Crystal record: Na2ZnFeF7 (Ima2)

The starting structure is that of Na2MgAlF7 (Ima2), with Al replaced by Fe, and Mg replaced by Zn.

Method
VASP relaxed the atoms and the lattice in PBE+U, with PBE PAW potentials (F, Na_pv, Fe_pv, Zn), a 520 eV cutoff, Gaussian smearing of 0.05 eV, U = 5.3 eV on Fe d and 4×4×4 k-points along the computed cell's own vectors. r2SCAN was run once at that geometry, with no U, from the same starting spins. The spins are collinear and spin–orbit coupling is left out, so no moment has an orbital part. An atom's moment is the part within a sphere round it, so the atoms' moments needn't add up to the cell's. In a test, such moments on V to Ni lay typically 0.2 to 0.4 μB from measured ordered moments. In a test, a search of spin orders like the one below ended with antiparallel spins for three in four known antiferromagnets, and with parallel ones for seven in eight ferromagnets.

Computing times, on virtual CPUs of a shared Intel Xeon server
Method | k-points | Work | Runs | Total CPU time
PBE+U (VASP) | 4×4×4 | 1 cell of 22 atoms, relaxed | 4 | 2.5 h
r2SCAN (VASP) | 4×4×4 | 1 cell of 22 atoms, fixed geometry | 1 | 98 min
A total includes any relaxation, mostly from another method's geometry, and further runs for band edges, spin states, other properties or references, whose cells and meshes can differ.

The PBE+U formation energy is against the pure elements, each relaxed by the same method but with no U on Fe. It includes the fitted corrections of Wang et al. (2021) that the Materials Project uses: −0.462 eV for each F and −2.256 eV for each Fe. In a test on known compounds, such values lay typically 0.05 eV per atom from measured enthalpies, and over 0.18 in one case of ten. It doesn't show whether the crystal is stable against other compounds.

Results
Property | Method and value
Net spin moment of the 22-atom cell | PBE+U gives 0.00 μB, r2SCAN gives 0.00 μB
Formation energy | PBE+U gives −2.804 eV/atom
Volume | PBE+U gives 13.41 Å³ per atom

In PBE+U the state given has antiparallel spins that cancel, and a gap at the computed k-points. Its spins started with sizes of 5 μB on Fe. The crystal was first relaxed from a start with parallel spins, and one other pattern of signs was then tried at that geometry. That lay 2 meV per atom of Fe below the first state, so it was relaxed in its turn and is the one given. The first had parallel spins, with a net moment of 10.00 μB for this cell. So small a difference leaves the true order open. The relaxation kept the symmetry of the atoms and their starting spins. Any distortions of under 0.02 Å were then averaged out.

Structure
The crystal is orthorhombic (Ima2). Its 22-atom cell in fractional coordinates:
a, b, c = 7.472, 7.472, 7.472 Å; α, β, γ = 90.13°, 118.65°, 121.22°
F 0.5497 0.9929 0.3246
F 0.6683 0.2251 0.6754
F 0.6683 0.4929 0.9431
F 0.5497 0.7251 0.0569
F 0.1483 0.5993 0.3212
F 0.2781 0.8271 0.6788
F 0.2781 0.0993 0.951
F 0.1483 0.3271 0.049
F 0.0564 0.661 0.8955
F 0.7655 0.161 0.1045
F 0.6399 0.4996 0.3187
F 0.1808 0.3212 0.6813
F 0.1808 0.9996 0.3597
F 0.6399 0.8212 0.6403
Na 0.8897 0.9107 0.479
Na 0.4316 0.4107 0.521
Na 0.9165 0.9165 0
Na 0.9165 0.4165 0.5
Fe 0.4107 0.4107 0
Fe 0.4107 0.9107 0.5
Zn 0.9113 0.411 0.0003
Zn 0.4107 0.911 0.9997

Spin moments in μB, in the same order of atoms:
PBE+U: −0.07 −0.07 0.07 0.07 −0.08 −0.08 0.08 0.08 0.00 0.00 0.08 0.08 −0.08 −0.08 0.00 0.00 0.00 0.00 4.43 −4.43 0.00 0.00
r2SCAN: −0.09 −0.09 0.09 0.09 −0.09 −0.09 0.09 0.09 0.00 0.00 0.10 0.10 −0.10 −0.10 0.00 0.00 0.00 0.00 4.29 −4.29 0.00 0.00